Relaxed structures: HfMoFe2Sb2

Films of HfMoFe2Sb2 with (11-20) faces were cut to different thicknesses. Each has the bulk's composition, and bare surfaces. Indices refer to the conventional cell of the ordered crystal (R3m). On the cubic axes of the simpler crystal in which Mo and Hf aren't told apart, (11-20) is of the type {110}. The in-plane lattice was held at the bulk's, and all atoms relaxed.

The (11-20) surface of HfMoFe2Sb2 (R3m), 4.2 Å film, relaxed in PBEsol (GPAW) (doubtful):
12
Lattice="7.2071 0.001 0 -2.436 6.8347 0 0 0 15.0933" pbc="T T F"
Sb 1.216 1.737 6.25
Sb 3.608 5.08 6.311
Hf 3.576 0.007 6.6
Fe 6.078 0.887 6.714
Mo -1.193 3.419 6.733
Fe 1.053 4.251 6.674
Mo 0.025 0.002 8.36
Fe 2.271 0.834 8.419
Fe 4.86 4.304 8.38
Hf 2.358 3.424 8.493
Sb 4.826 1.663 8.782
Sb -0.002 5.154 8.844

The (11-20) surface of HfMoFe2Sb2 (R3m), 6.3 Å film, relaxed in PBEsol (GPAW) (doubtful):
18
Lattice="7.2071 0.001 0 -2.436 6.8347 0 0 0 17.1866" pbc="T T F"
Sb 1.216 1.701 6.331
Sb 3.671 5.086 6.404
Hf 3.606 0.01 6.482
Fe 1.034 4.239 6.566
Fe 6.077 0.893 6.721
Mo -1.19 3.401 6.676
Mo 7.168 0.054 8.593
Fe 2.319 0.832 8.593
Sb 4.693 1.697 8.593
Hf 2.307 3.46 8.593
Fe 4.933 4.216 8.593
Sb -0.028 5.223 8.593
Fe 6.077 0.893 10.466
Mo -1.19 3.401 10.511
Fe 1.034 4.239 10.621
Hf 3.606 0.01 10.705
Sb 3.671 5.086 10.783
Sb 1.216 1.701 10.855

The (11-20) surface of HfMoFe2Sb2 (R3m), 8.4 Å film, relaxed in PBEsol (GPAW) (doubtful):
24
Lattice="7.2071 0.001 0 -2.436 6.8347 0 0 0 19.2798" pbc="T T F"
Sb 1.211 1.687 6.289
Sb 3.688 5.105 6.372
Hf 3.642 0.014 6.521
Fe 1.017 4.252 6.557
Mo -1.197 3.393 6.707
Fe 6.068 0.91 6.788
Mo 0.01 0.019 8.537
Fe 2.302 0.821 8.529
Hf 2.333 3.429 8.472
Fe 4.883 4.257 8.557
Sb 4.744 1.706 8.715
Sb -0.024 5.168 8.657
Sb 1.194 1.751 10.623
Sb 3.526 5.123 10.565
Fe 6.101 0.84 10.723
Mo -1.208 3.436 10.742
Hf 3.551 0.012 10.808
Fe 1.084 4.239 10.751
Fe 4.85 4.328 12.491
Mo -2.415 6.81 12.573
Fe 2.235 0.834 12.723
Hf 2.424 3.432 12.759
Sb 4.906 1.687 12.908
Sb -0.007 5.105 12.991
